Zn2OCl2 (Fddd)

Zn2OCl2 was derived from Cu2OCl2 (Fddd) by replacing Cu by Zn.

PBEsol: plane-wave DFT (VASP), gave the structure
HSE06: hybrid DFT (VASP), at the PBEsol geometry
r2SCAN: meta-GGA DFT (VASP), relaxed for itself

Computing times, on virtual CPUs of a shared Intel Xeon server
Method | k-points | One run
PBEsol (VASP) | 6×6×6 | 2.2 min on 2 CPUs
r2SCAN (VASP) | 6×6×6 | 3.1 min on 16 CPUs
HSE06 (VASP) | 4×4×4 | 36 min on 16 CPUs
One run is the wall time to compute the 10-atom cell from scratch, at fixed geometry with those k-points, plus any analysis of its bands, orbitals and charges, which differs between methods.

The cell's proportions changed by 29% as it relaxed. A machine-learned potential finds that this structure, once disturbed, distorts and gains at least 19 meV per atom.

The crystal is orthorhombic (Fddd). Its primitive cell in fractional coordinates:
a, b, c = 7.231, 5.885, 6.165 Å; α, β, γ = 73.71°, 51.36°, 54.92°
O 0.75 0.75 0.75
O 0.5 0.5 0.5
Cl 0.0666 0.0666 0.4334
Cl 0.1834 0.1834 0.8166
Cl 0.4334 0.4334 0.0666
Cl 0.8166 0.8166 0.1834
Zn 0.625 0.625 0.625
Zn 0.625 0.625 0.125
Zn 0.125 0.625 0.625
Zn 0.625 0.125 0.625

Zn has 2 Cl at 2.44 and 2 O at 1.98 Å.

Property | Method and value
Band gap (eV) | PBEsol gives 2.28, HSE06 gives 3.97, r2SCAN gives 2.97
Formation energy (eV/atom) | PBEsol gives −1.173, r2SCAN gives −1.355
Volume per atom (Å³) | PBEsol gives 16.64, r2SCAN gives 16.91
Harmonic-mean electron mass (m_e) | PBEsol gives 0.297, r2SCAN gives 0.322
Harmonic-mean hole mass (m_e) | PBEsol gives 1.26

In PBEsol the gap is indirect; the valence edge is mainly Cl p and O p. SOGGA11 in the program VASP has no result, as it relaxes the parent to another structure. The machine-learned potential CHGNet 0.3.0 has no result, as it relaxes the parent to another structure.